Crystal record: Li4Si2SeS5 (P1)

This crystal was built from Cu2SiSe3 (Cc) by replacing Cu by Li, then replacing 83.3% of the Se by S in an ordered pattern.

HSE06: hybrid DFT, gave the structure
r2SCAN: meta-GGA DFT, relaxed for itself
SevenNet-l3i5: machine-learned potential, relaxed for itself

Computing times, on virtual CPUs of a shared AMD EPYC server
Method | k-points | One run
HSE06 | 4×4×4 | 2.1 min on 2 CPUs
r2SCAN | 4×4×4 | 70 s on 1 CPU
SevenNet-l3i5 | n/a | under 1 s on 1 CPU
One run is the wall time to compute the 12-atom cell from scratch, at fixed geometry with those k-points, plus any analysis of its bands, orbitals and charges, which differs between methods.

The formation energy's elemental references include the S8 molecule.

data_Li4Si2SeS5
_symmetry_space_group_name_H-M 'P1'
_symmetry_Int_Tables_number 1
_cell_length_a 6.359
_cell_length_b 6.567
_cell_length_c 6.796
_cell_angle_alpha 61.13
_cell_angle_beta 83.93
_cell_angle_gamma 75.82
loop_
_atom_site_label
_atom_site_fract_x
_atom_site_fract_y
_atom_site_fract_z
Si1 0.9641 0.4532 0.1626
Si2 0.4756 0.618 0.8311
Li1 0.0016 0.0868 0.814
Li2 0.5052 0.8861 0.1849
Li3 0.5019 0.2629 0.5147
Li4 0.9974 0.7688 0.4958
S1 0.891 0.7801 0.1598
S2 0.3907 0.9408 0.836
S3 0.8315 0.4779 0.8624
Se1 0.3397 0.3236 0.1434
S4 0.3817 0.6213 0.5454
S5 0.8786 0.1698 0.45

Si has 3 S at 2.07 to 2.22 and 1 Se at 2.34 Å.

Property | Method and value
Band gap (eV) | HSE06 gives 4.30, r2SCAN gives 3.69
Formation energy (eV/atom) | HSE06 gives −1.141, r2SCAN gives −1.194, SevenNet-l3i5 gives −1.024
Volume per atom (Å³) | HSE06 gives 20.08, r2SCAN gives 20.08, SevenNet-l3i5 gives 20.69
Bulk modulus (GPa) | SevenNet-l3i5 gives 28

In HSE06 the gap is indirect.

At 0 K, HSE06 finds no imaginary vibration at the zone centre. Its HSE06 energy of mixing from Li2SiSe3 and Li2SiS3 in the Cc structure is −4 meV/atom.